Trigonal CoIr3Sn4 from first principles

This crystal was built from CoNi3Si4 (R3; itself made from NiSi by substitution) by replacing Si by Sn, then replacing Ni by Ir.

How was it computed?
The DFT code relaxed the cell in PBEsol, with the DFT code's soft PAW datasets, plane waves to 420 eV, Gaussian smearing of 0.1 eV.

Computing times, on virtual CPUs of a shared Intel Xeon (Granite Rapids) server
Method | k-points | One run
PBEsol | 8×8×8 | 4.7 min on 1 CPU
r2SCAN | 8×8×8 | 2.9 min on 1 CPU
One run is the wall time to compute the 8-atom cell from scratch, at fixed geometry with those k-points, plus any analysis of its bands, orbitals and charges, which differs between methods.

The density of states is a broadened average over interpolated bands, and can be 20% or more from the value at the Fermi level itself. The properties listed below are for a state with no moment on Co.

Where are the atoms?
The crystal is trigonal, R3 (No. 146, hexagonal axes), with a = 7.246 Å, c = 8.840 Å. Its sites are Sn 3a (0, 0, 0.655), 9b (0.0491, 0.2757, 0.116); Co 3a (0, 0, 0.347); Ir 9b (0.6312, 0.0641, 0.217).

What does the calculation predict?
Property | PBEsol
Formation energy (eV/atom) | −0.067
Volume per atom (Å³) | 16.75
Density of states at E_F (states/eV per atom) | 0.20

It has no band gap in PBEsol, and the states at the Fermi level are mainly Co d and Ir d. The machine-learned potential MACE-MPA-0 has no result, as it relaxes the parent to another structure.